Relaxed structures: Ti4Ru5Ni

The amount of Fe in Ti4Ru5Ni was varied, by putting it in place of one Ru atom (next to 4 Ni, 6 Ru and 4 Ti) in cells of 40, 20 and 10 atoms. In each cell the atoms and the lattice relaxed.

Ti4Ru5Ni (P4/mmm), spin-polarized, relaxed in r2SCAN (doubtful):
{"group": "P4/mmm", "cell": {"a": 3.069, "c": 14.9}, "sites": [["Ni", "1c", 0.5, 0.5, 0], ["Ru", "1b", 0, 0, 0.5], ["Ru", "2g", 0, 0, 0.0926], ["Ru", "2g", 0, 0, 0.2958], ["Ti", "2h", 0.5, 0.5, 0.189], ["Ti", "2h", 0.5, 0.5, 0.3963]]}

Fe substituting for Ru (next to 4 Ni, 6 Ru and 4 Ti) in Ti4Ru5Ni (P4/mmm), 5% Fe, spin-polarized, relaxed in PBEsol:
{"group": "I4mm", "cell": {"a": 6.101, "c": 29.444}, "sites": [["Fe", "2a", 0, 0, 0.4575], ["Ni", "8c", 0.2436, 0.2436, 0.4986], ["Ru", "2a", 0, 0, 0.046], ["Ru", "2a", 0, 0, 0.1479], ["Ru", "2a", 0, 0, 0.2504], ["Ru", "2a", 0, 0, 0.3537], ["Ru", "2a", 0, 0, 0.5475], ["Ru", "2a", 0, 0, 0.6477], ["Ru", "2a", 0, 0, 0.7504], ["Ru", "2a", 0, 0, 0.853], ["Ru", "2a", 0, 0, 0.955], ["Ru", "4b", 0, 0.5, 0.0455], ["Ru", "4b", 0, 0.5, 0.1475], ["Ru", "4b", 0, 0.5, 0.2501], ["Ru", "4b", 0, 0.5, 0.3525], ["Ru", "4b", 0, 0.5, 0.4537], ["Ti", "8c", 0.2487, 0.2487, 0.0937], ["Ti", "8c", 0.2496, 0.2496, 0.906], ["Ti", "8c", 0.2498, 0.2498, 0.302], ["Ti", "8c", 0.2499, 0.2499, 0.6978]]}

Fe substituting for Ru (next to 4 Ni, 6 Ru and 4 Ti) in Ti4Ru5Ni (P4/mmm), 10% Fe, spin-polarized, relaxed in PBEsol:
20
Lattice="0 0 4.3081 0 -4.3081 0 14.71 2.1541 -2.1541" pbc="T T T"
Ni 0.071 -2.154 0
Ti 2.762 -2.154 0
Ti 5.822 -2.154 0
Ti 8.896 -2.154 0
Ti 11.967 -2.154 0
Ru 1.364 0 0
Ru 4.332 0 0
Ru 7.347 0 0
Ru 10.366 0 0
Ru 13.335 0 0
Fe 1.225 -2.154 2.154
Ru 4.286 -2.154 2.154
Ru 7.335 -2.154 2.154
Ru 10.371 -2.154 2.154
Ru 13.394 -2.154 2.154
Ni 0.071 0 2.154
Ti 2.762 0 2.154
Ti 5.822 0 2.154
Ti 8.896 0 2.154
Ti 11.967 0 2.154

Fe substituting for Ru (next to 4 Ni, 6 Ru and 4 Ti) in Ti4Ru5Ni (P4/mmm), 20% Fe, spin-polarized, relaxed in PBEsol:
10
Lattice="0 -2.1496 2.1496 0 2.1496 2.1496 -14.6245 0 0" pbc="T T T"
Fe -13.353 0 0
Ru -10.383 0 0
Ru -7.343 0 0
Ru -4.312 0 0
Ru -1.32 0 0
Ni -14.482 0 2.15
Ti -11.901 0 2.15
Ti -8.852 0 2.15
Ti -5.781 0 2.15
Ti -2.708 0 2.15

Fe substituting for Ru (next to 4 Ni, 6 Ru and 4 Ti) in Ti4Ru5Ni (P4/mmm), 20% Fe, spin-polarized, relaxed in r2SCAN:
10
Lattice="0 -2.1627 2.1627 0 2.1627 2.1627 -14.8318 0 0" pbc="T T T"
Fe -13.547 0 0
Ru -10.502 0 0
Ru -7.44 0 0
Ru -4.393 0 0
Ru -1.392 0 0
Ni -14.705 0 2.163
Ti -12.017 0 2.163
Ti -8.951 0 2.163
Ti -5.86 0 2.163
Ti -2.768 0 2.163
